Relaxed structures: WMoSe3Te

In a sheet of WMoSe3Te, a fraction x of the Te atoms was replaced by S. Every composition used one cell of 12 atoms with 2 of these sites, and the atoms and the in-plane lattice relaxed.

A sheet of W2Mo2Se6TeS, relaxed in PBE (GPAW):
12
Lattice="5.7647 3.3233 0 -5.7647 3.3233 0 0 0 16.4935" pbc="T T F"
Te 0.459 4.985 6.414
Se -2.414 3.326 6.646
Se 3.35 3.32 6.646
S 0.477 1.662 6.815
W 2.364 1.662 8.317
Mo -0.485 3.288 8.318
Mo 5.279 3.358 8.318
W 2.403 4.985 8.319
Se 0.474 1.662 10.029
Se -2.413 3.33 9.988
Se 3.351 3.317 9.988
Se 0.466 4.985 9.953

A sheet of WMoSe3S, relaxed in PBE (GPAW):
12
Lattice="5.6857 3.2865 0 -5.6857 3.2865 0 0 0 16.4301" pbc="T T F"
Se -2.377 3.287 6.561
Se 3.309 3.287 6.561
S 0.462 1.643 6.733
S 0.462 4.93 6.733
W 2.332 1.643 8.246
W 2.332 4.93 8.246
Mo -0.462 3.287 8.254
Mo 5.224 3.287 8.254
Se -2.379 3.287 9.922
Se 3.307 3.287 9.922
Se 0.459 1.643 9.962
Se 0.459 4.93 9.962
